Computed properties of RbKTe5 (Cm)

This crystal was built from RbKSe5 (Cm) by replacing Se by Te.

How was it computed?
We optimised the atoms and lattice with plane-wave PBEsol, keeping the symmetry. For comparison we relaxed it with the machine-learned potential PET-OMat-S and r2SCAN.

Computing times, on virtual CPUs of a shared AMD EPYC server
Method | k-points | One run
PBEsol | 4×4×5 | 44 s on 1 CPU
r2SCAN | 4×4×5 | 41 s on 1 CPU
PET-OMat-S | n/a | under 1 s on 1 CPU
One run is the wall time to compute the 7-atom cell from scratch, at fixed geometry with those k-points, plus any analysis of its bands, orbitals and charges, which differs between methods.

Spin-orbit coupling is left out of the properties listed below, though the crystal holds Te.

Where are the atoms?
Monoclinic, Cm (No. 8), with a = 11.200 Å, b = 9.005 Å, c = 5.794 Å, β = 117.9°
K 2a (0.6302, 0, 0.279)
Te 2a (0.3148, 0, 0.637), 4b (0.4113, 0.242, 0.403), 4b (0.2166, 0.245, 0.863)
Rb 2a (0.9998, 0, 0.996)

What does the calculation predict?
Property | Method and value
Band gap (eV) | PBEsol gives 0.00, r2SCAN gives 0.49
Formation energy (eV/atom) | PBEsol gives −0.511, PET-OMat-S gives −0.541, r2SCAN gives −0.640
Volume per atom (Å³) | PBEsol gives 36.88, PET-OMat-S gives 40.24, r2SCAN gives 39.20
Bulk modulus (GPa) | PBEsol gives 20, PET-OMat-S gives 12, r2SCAN gives 16
Harmonic-mean electron mass (m_e) | r2SCAN gives 0.197
Harmonic-mean hole mass (m_e) | r2SCAN gives 0.35
Shear modulus (GPa) | PBEsol gives 9, PET-OMat-S gives 7, r2SCAN gives 8
Debye temperature from elasticity (K) | PBEsol gives 133, PET-OMat-S gives 117, r2SCAN gives 126
Highest TO phonon at Γ (cm⁻¹) | PBEsol gives 145, PET-OMat-S gives 162, r2SCAN gives 166

It has no band gap in PBEsol.

What is known of its stability?
At 0 K, PBEsol finds no imaginary vibration at the zone centre.